Ga4AlN3Sb2 (R3m)

Ga4AlN3Sb2 was built from Ga4AlAs3Sb2 (R3m; itself made from GaAs by substitution) by replacing As by N.

Our DFT code relaxed the cell in r2SCAN, with our DFT code's soft PAW datasets, plane waves to 500 eV, Gaussian smearing of 0.1 eV. A copy was also relaxed with the hybrid HSE06 (our DFT code).

Computing times, on virtual CPUs of a shared AMD EPYC server
Method | k-points | One run
r2SCAN (our DFT code) | 9×9×9 | 2.7 min on 1 CPU
r2SCAN+SOC (our DFT code) | 9×9×9 | 3.2 min on 2 CPUs
HSE06 (our DFT code) | 9×9×9 | 86 s on 16 CPUs
HISS (our DFT code) | 9×9×9 | 2.7 min on 16 CPUs
One run is the wall time to compute the 10-atom cell from scratch, at fixed geometry with those k-points, plus any analysis of its bands, orbitals and charges, which differs between methods.

An atom moved by 1.8 Å as the cell relaxed, so its bonds may not be those that it was built with. The cell's proportions changed by 48% as it relaxed. A machine-learned potential finds that this structure, once disturbed, distorts and gains at least 27 meV per atom. HSE06 tends to make a metal's bands too wide and its moments too large, so a GGA is often nearer to measurement. The density of states is a broadened average over interpolated bands, and can be 20% or more from the value at the Fermi level itself.

The crystal is trigonal (R3m). Its primitive cell in JSON:
{"lattice_angstrom": [[-1.5732, 2.7249, 0.0], [1.5732, 2.7249, 0.0], [-1.5732, -0.9083, -19.5758]], "species": ["Al", "Ga", "Ga", "Ga", "Ga", "N", "N", "N", "Sb", "Sb"], "fractional": [[0.3839, 0.2322, 0.8482], [0.007, 0.986, 0.979], [0.6288, 0.7423, 0.1134], [0.1909, 0.6182, 0.4273], [0.7612, 0.4777, 0.7165], [0.9739, 0.0523, 0.0784], [0.7271, 0.5458, 0.8187], [0.3518, 0.2964, 0.9446], [0.5829, 0.8343, 0.2514], [0.1426, 0.7149, 0.5723]]}

Method | Formation energy (eV/atom) | Volume per atom (Å³) | Density of states at E_F (states/eV per atom) | Highest phonon at Γ (cm⁻¹)
r2SCAN | −0.396 | 16.78 | 0.15 | 759
HSE06 | −0.351 | 16.63 | 0.13 | n/a

It has no band gap in r2SCAN, and the states at the Fermi level are mainly Sb p and Ga p. It has none in HSE06 or HISS either. With 12×12×12 k-points in place of 9×9×9, r2SCAN gives a density of states at E_F of 0.22 states/eV per atom. Local-orbital LDA in the program CP2K disagrees on the formation energy, giving −0.517 eV/atom. MS1 in the program VASP has no result, as its relaxation didn't settle in 14 steps.

At 0 K, r2SCAN finds it unstable, with imaginary vibration at the zone centre (down to 29i cm⁻¹).